Relaxed structures: MgRh4NiIn2

One point defect at a time was put into MgRh4NiIn2: Ni vacancy; Rh-on-Ni antisite. The perfect cell has 32 atoms. Its lattice was held, and the atoms relaxed.

MgRh4NiIn2 (P4/mmm), spin-polarized, relaxed in r2SCAN:
{"group": "P4/mmm", "cell": {"a": 4.398, "c": 6.224}, "sites": [["In", "1b", 0, 0, 0.5], ["In", "1c", 0.5, 0.5, 0], ["Mg", "1a", 0, 0, 0], ["Ni", "1d", 0.5, 0.5, 0.5], ["Rh", "4i", 0, 0.5, 0.2589]]}

MgRh4NiIn2 (P4/mmm), spin-polarized, relaxed in PBEsol:
{"group": "P4/mmm", "cell": {"a": 4.384, "c": 6.17}, "sites": [["In", "1b", 0, 0, 0.5], ["In", "1c", 0.5, 0.5, 0], ["Mg", "1a", 0, 0, 0], ["Ni", "1d", 0.5, 0.5, 0.5], ["Rh", "4i", 0, 0.5, 0.2596]]}

A neutral Ni vacancy in MgRh4NiIn2 (P4/mmm), 32-atom cell, spin-polarized, relaxed in r2SCAN:
{"group": "I4/mmm", "cell": {"a": 8.795, "c": 12.448}, "sites": [["In", "4d", 0, 0.5, 0.25], ["In", "4e", 0, 0, 0.2544], ["In", "8h", 0.2464, 0.2464, 0.5], ["Mg", "8f", 0.25, 0.25, 0.25], ["Ni", "2a", 0, 0, 0], ["Ni", "4c", 0, 0.5, 0], ["Rh", "16n", 0, 0.2477, 0.1197], ["Rh", "16n", 0, 0.2552, 0.3772]]}

A neutral Ni vacancy in MgRh4NiIn2 (P4/mmm), 32-atom cell, spin-polarized, relaxed in PBEsol:
{"group": "I4/mmm", "cell": {"a": 8.767, "c": 12.341}, "sites": [["In", "4d", 0, 0.5, 0.25], ["In", "4e", 0, 0, 0.2464], ["In", "8h", 0.2468, 0.2468, 0], ["Mg", "8f", 0.25, 0.25, 0.25], ["Ni", "2b", 0, 0, 0.5], ["Ni", "4c", 0, 0.5, 0], ["Rh", "16n", 0, 0.248, 0.3808], ["Rh", "16n", 0, 0.2546, 0.1223]]}

A neutral Rh-on-Ni antisite in MgRh4NiIn2 (P4/mmm), 32-atom cell, spin-polarized, relaxed in r2SCAN:
{"group": "I4/mmm", "cell": {"a": 8.795, "c": 12.448}, "sites": [["In", "4d", 0, 0.5, 0.25], ["In", "4e", 0, 0, 0.2524], ["In", "8h", 0.249, 0.249, 0.5], ["Mg", "8f", 0.25, 0.25, 0.25], ["Ni", "2a", 0, 0, 0], ["Ni", "4c", 0, 0.5, 0], ["Rh", "2b", 0, 0, 0.5], ["Rh", "16n", 0, 0.2492, 0.1206], ["Rh", "16n", 0, 0.2548, 0.3781]]}

A neutral Rh-on-Ni antisite in MgRh4NiIn2 (P4/mmm), 32-atom cell, spin-polarized, relaxed in PBEsol:
{"group": "I4/mmm", "cell": {"a": 8.767, "c": 12.341}, "sites": [["In", "4d", 0, 0.5, 0.25], ["In", "4e", 0, 0, 0.2485], ["In", "8h", 0.2498, 0.2498, 0], ["Mg", "8f", 0.25, 0.25, 0.25], ["Ni", "2b", 0, 0, 0.5], ["Ni", "4c", 0, 0.5, 0], ["Rh", "2a", 0, 0, 0], ["Rh", "16n", 0, 0.2497, 0.3796], ["Rh", "16n", 0, 0.2535, 0.121]]}
